Crystal record: TiTa4W5 (P4/mmm)

The starting structure is a calculated one from the Alexandria database (agm003638615).

Method
Structure relaxed by r2SCAN in the program VASP. Also run on that structure: v2-sregTM (VASP). Relaxed separately: PBEsol (VASP) and the machine-learned potential PET-OMAD-S.

Computing times, on virtual CPUs of a shared AMD EPYC server
Method | k-points | One run
r2SCAN (VASP) | 10×10×2 | not given
PBEsol (VASP) | 10×10×2 | not given
LAK (VASP) | 10×10×2 | not given
v2-sregTM (VASP) | 10×10×2 | not given
PET-OMAD-S | n/a | under 1 s on 1 CPU
PBEsol+DMFT (w2dynamics) | 12×12×2 | 12 min on 8 CPUs
One run is the wall time to compute the 10-atom cell from scratch, at fixed geometry with those k-points, plus any analysis of its bands, orbitals and charges, which differs between methods. DMFT's k-points and times are for primitive cells, which can have fewer atoms, and one run covers its bands and all the iterations of its loop.

Optical values are for the mean permittivity over polarisations, from direct transitions, broadened by 0.1 eV or more, and lack excitons, local fields and phonons. They have a k-mesh of their own (14×14×4), which can leave them a few per cent off. Free electrons have Gaussian fillings of 0.2 eV here, and an assumed damping of 0.1 eV. In tests on known metals, the reflectance of orange or red light was typically 5 points off, but up to 30 in coloured ones such as copper and gold. In tests on known crystals, the index and extinction at 193 nm were typically 0.1 off, and at times 0.6. v2-sregTM is a simplified and regularised form of Tao and Mo's meta-GGA. The density of states is a broadened average over interpolated bands, and can be 20% or more from the value at the Fermi level itself.

Properties
Formation energy (eV/atom): r2SCAN gives −0.047, PBEsol gives −0.062, PET-OMAD-S gives −0.041
Volume per atom (Å³): r2SCAN gives 16.67, PBEsol gives 16.33, PET-OMAD-S gives 16.33
Reflectance at 589 nm (%): r2SCAN gives 47.9, PBEsol gives 51.8, v2-sregTM gives 48.9
Refractive index at 589 nm: r2SCAN gives 2.72, PBEsol gives 2.91, v2-sregTM gives 2.95
Extinction coefficient at 193 nm: r2SCAN gives 3.44, PBEsol gives 3.34, v2-sregTM gives 3.23
Bulk modulus (GPa): PET-OMAD-S gives 221
Density of states at E_F (states/eV per atom): r2SCAN gives 0.90, PBEsol gives 0.89, v2-sregTM gives 0.93

It has no band gap in r2SCAN, and the states at the Fermi level are mainly W d and Ta d. In GPAW, PBEsol gives a refractive index at 589 nm of 2.56 (while in VASP it gives 2.91) and an extinction coefficient at 193 nm of 3.07 (while in VASP it gives 3.34). Dynamical mean-field theory (PBEsol+DMFT in w2dynamics; U = 3.7 eV and J = 0.57 eV on Ti d) describes the paramagnet at 600 K. Such results depend on U and J. The paramagnet is a Fermi liquid. It has a mass enhancement of 1.0 and no large unscreened d moment.

Stability
At 0 K, PET-OMAD-S finds no imaginary vibration in a supercell of 40 atoms.

Structure
Tetragonal, P4/mmm (No. 123), with a = 3.223 Å, c = 16.056 Å
Ti 1a (0, 0, 0)
Ta 2g (0, 0, 0.1976), 2g (0, 0, 0.3993)
W 1d (1/2, 1/2, 1/2), 2h (1/2, 1/2, 0.0979), 2h (1/2, 1/2, 0.2984)